Relaxed structures: Bi2O2Se

One point defect at a time was put into Bi2O2Se: O vacancy; Bi vacancy; Se interstitial. The perfect cell has 25 atoms. Its lattice was held, and the atoms relaxed.

A neutral Se interstitial in Bi2O2Se (I4/mmm), 25-atom cell, relaxed in PBEsol (VASP):
26
Lattice="-1.9371 5.8113 -6.0743 5.8113 1.9371 -6.0743 1.9371 -5.8113 -6.0743" pbc="T T T"
O 5.828 -0.049 -15.312
O 3.858 1.986 -15.059
Bi 5.836 1.785 -13.933
Se 3.9 0.069 -12.149
Se 5.022 3.85 -12.149
Se 2.728 3.899 -12.149
Se 3.848 7.681 -12.149
Bi 2.063 -1.866 -10.356
Bi 5.836 1.785 -10.364
Bi 1.811 1.867 -10.356
Bi 1.912 5.964 -10.365
Bi 5.811 -1.937 -10.293
O 3.858 1.986 -9.238
O 1.943 3.874 -9.155
O 3.88 -1.937 -9.068
O 1.937 0 -9.087
O -0.006 1.937 -9.067
O 5.828 -0.049 -8.985
Bi 3.748 -3.945 -7.867
Bi 3.849 0.152 -7.858
Bi 0.126 3.946 -7.867
Bi 3.874 3.875 -7.93
Se 1.771 -1.989 -6.074
Se 2.103 1.985 -6.074
O 1.937 0 -3.061
O -0.006 1.937 -3.081
